Relaxed structures: Al2NP

Biaxial strain was applied to Al2NP in the (0001) plane. Positive strain is tensile. Indices refer to the conventional cell of the ordered crystal (P3m1). The atoms and the rest of the lattice relaxed, so that the only stress is the imposed one.

Al2NP (P3m1), relaxed in PBEsol+D3(BJ) (SIESTA):
{"group": "P3m1", "cell": {"a": 3.44, "c": 5.766}, "sites": [["Al", "1a", 0, 0, 0.9522], ["Al", "1c", "2/3", "1/3", 0.5415], ["N", "1a", 0, 0, 0.6226], ["P", "1c", "2/3", "1/3", 0.1337]]}

Al2NP (P3m1), -2% biaxial strain in the (0001) plane, relaxed in r2SCAN (VASP):
{"group": "P3m1", "cell": {"a": 3.394, "c": 5.808}, "sites": [["Al", "1a", 0, 0, 0.9521], ["Al", "1c", "2/3", "1/3", 0.5382], ["N", "1a", 0, 0, 0.6259], ["P", "1c", "2/3", "1/3", 0.1338]]}

Al2NP (P3m1), -2% biaxial strain in the (0001) plane, relaxed in LDA (GPAW):
{"group": "P3m1", "cell": {"a": 3.365, "c": 5.804}, "sites": [["Al", "1a", 0, 0, 0.9501], ["Al", "1c", "2/3", "1/3", 0.5394], ["N", "1a", 0, 0, 0.6247], ["P", "1c", "2/3", "1/3", 0.1359]]}

Al2NP (P3m1), -2% biaxial strain in the (0001) plane, relaxed in PBEsol+D3(BJ) (SIESTA):
{"group": "P3m1", "cell": {"a": 3.372, "c": 5.823}, "sites": [["Al", "1a", 0, 0, 0.9501], ["Al", "1c", "2/3", "1/3", 0.5392], ["N", "1a", 0, 0, 0.6239], ["P", "1c", "2/3", "1/3", 0.1369]]}

Al2NP (P3m1), -1% biaxial strain in the (0001) plane, relaxed in r2SCAN (VASP):
{"group": "P3m1", "cell": {"a": 3.428, "c": 5.781}, "sites": [["Al", "1a", 0, 0, 0.9531], ["Al", "1c", "2/3", "1/3", 0.5392], ["N", "1a", 0, 0, 0.6255], ["P", "1c", "2/3", "1/3", 0.1323]]}

Al2NP (P3m1), -1% biaxial strain in the (0001) plane, relaxed in LDA (GPAW):
{"group": "P3m1", "cell": {"a": 3.399, "c": 5.775}, "sites": [["Al", "1a", 0, 0, 0.9511], ["Al", "1c", "2/3", "1/3", 0.5405], ["N", "1a", 0, 0, 0.6242], ["P", "1c", "2/3", "1/3", 0.1343]]}

Al2NP (P3m1), -1% biaxial strain in the (0001) plane, relaxed in PBEsol+D3(BJ) (SIESTA):
{"group": "P3m1", "cell": {"a": 3.406, "c": 5.794}, "sites": [["Al", "1a", 0, 0, 0.9511], ["Al", "1c", "2/3", "1/3", 0.5403], ["N", "1a", 0, 0, 0.6233], ["P", "1c", "2/3", "1/3", 0.1353]]}

Al2NP (P3m1), +1% biaxial strain in the (0001) plane, relaxed in r2SCAN (VASP):
{"group": "P3m1", "cell": {"a": 3.498, "c": 5.726}, "sites": [["Al", "1a", 0, 0, 0.9552], ["Al", "1c", "2/3", "1/3", 0.5408], ["N", "1a", 0, 0, 0.6248], ["P", "1c", "2/3", "1/3", 0.1291]]}

Al2NP (P3m1), +1% biaxial strain in the (0001) plane, relaxed in LDA (GPAW):
{"group": "P3m1", "cell": {"a": 3.468, "c": 5.705}, "sites": [["Al", "1a", 0, 0, 0.9542], ["Al", "1c", "2/3", "1/3", 0.5419], ["N", "1a", 0, 0, 0.6233], ["P", "1c", "2/3", "1/3", 0.1306]]}

Al2NP (P3m1), +1% biaxial strain in the (0001) plane, relaxed in PBEsol+D3(BJ) (SIESTA):
{"group": "P3m1", "cell": {"a": 3.475, "c": 5.724}, "sites": [["Al", "1a", 0, 0, 0.9544], ["Al", "1c", "2/3", "1/3", 0.5419], ["N", "1a", 0, 0, 0.6222], ["P", "1c", "2/3", "1/3", 0.1316]]}

Al2NP (P3m1), +2% biaxial strain in the (0001) plane, relaxed in r2SCAN (VASP):
{"group": "P3m1", "cell": {"a": 3.532, "c": 5.699}, "sites": [["Al", "1a", 0, 0, 0.9563], ["Al", "1c", "2/3", "1/3", 0.5417], ["N", "1a", 0, 0, 0.6245], ["P", "1c", "2/3", "1/3", 0.1275]]}

Al2NP (P3m1), +2% biaxial strain in the (0001) plane, relaxed in LDA (GPAW):
{"group": "P3m1", "cell": {"a": 3.502, "c": 5.675}, "sites": [["Al", "1a", 0, 0, 0.9553], ["Al", "1c", "2/3", "1/3", 0.5429], ["N", "1a", 0, 0, 0.6228], ["P", "1c", "2/3", "1/3", 0.129]]}

Al2NP (P3m1), +2% biaxial strain in the (0001) plane, relaxed in PBEsol+D3(BJ) (SIESTA):
{"group": "P3m1", "cell": {"a": 3.509, "c": 5.694}, "sites": [["Al", "1a", 0, 0, 0.9556], ["Al", "1c", "2/3", "1/3", 0.543], ["N", "1a", 0, 0, 0.6216], ["P", "1c", "2/3", "1/3", 0.1299]]}

Al2NP (P3m1), +2% biaxial strain in the (0001) plane, other dimensions held, relaxed in r2SCAN (VASP):
{"group": "P3m1", "cell": {"a": 3.532, "c": 5.755}, "sites": [["Al", "1a", 0, 0, 0.9559], ["Al", "1c", "2/3", "1/3", 0.5406], ["N", "1a", 0, 0, 0.6257], ["P", "1c", "2/3", "1/3", 0.1279]]}

Al2NP (P3m1), +2% biaxial strain in the (0001) plane, other dimensions held, relaxed in LDA (GPAW):
{"group": "P3m1", "cell": {"a": 3.502, "c": 5.737}, "sites": [["Al", "1a", 0, 0, 0.9548], ["Al", "1c", "2/3", "1/3", 0.5415], ["N", "1a", 0, 0, 0.6243], ["P", "1c", "2/3", "1/3", 0.1293]]}

Al2NP (P3m1), +2% biaxial strain in the (0001) plane, other dimensions held, relaxed in PBEsol+D3(BJ) (SIESTA):
{"group": "P3m1", "cell": {"a": 3.509, "c": 5.765}, "sites": [["Al", "1a", 0, 0, 0.9551], ["Al", "1c", "2/3", "1/3", 0.5413], ["N", "1a", 0, 0, 0.6233], ["P", "1c", "2/3", "1/3", 0.1304]]}
